Hf3V (Cmcm)

Hf3V was modelled from Nb3V (Cmcm) by replacing Nb by Hf.

How was it computed?
Structure relaxed by r2SCAN in the program VASP. Relaxed separately: PBEsol (VASP) and the machine-learned potential PET-OMat-S.

Computing times, on virtual CPUs of a shared Intel Xeon server
Method | k-points | One run
r2SCAN (VASP) | 6×6×12 | not given
r2SCAN (GPAW) | 6×6×12 | 6.2 min on 8 CPUs
PBEsol (VASP) | 6×6×12 | not given
MS1 (VASP) | 6×6×12 | not given
SCAN (VASP) | 6×6×12 | not given
PET-OMat-S | n/a | under 1 s on 1 CPU
One run is the wall time to compute the 8-atom cell from scratch, at fixed geometry with those k-points, plus any analysis of its bands, orbitals and charges, which differs between methods.

The density of states is a broadened average over interpolated bands, and can be 20% or more from the value at the Fermi level itself.

Where are the atoms?
Orthorhombic, Cmcm (No. 63), with a = 9.735 Å, b = 9.938 Å, c = 3.312 Å
V 4c (0, 0.408, 1/4)
Hf 4c (0, 0.136, 3/4), 8g (0.276, 0.125, 1/4)

What does the calculation predict?
Property | r2SCAN | PBEsol | PET-OMat-S
Formation energy (eV/atom) | 0.129 | 0.112 | 0.114
Volume per atom (Å³) | 20.03 | 19.35 | 20.34
Bulk modulus (GPa) | n/a | n/a | 105
Density of states at E_F (states/eV per atom) | 1.17 | 1.21 | n/a

It has no band gap in r2SCAN, and the states at the Fermi level are mainly Hf d and V d.

What is known of its stability?
At 0 K, PET-OMat-S finds no imaginary vibration in a supercell of 16 atoms. In r2SCAN it is unstable against its elements.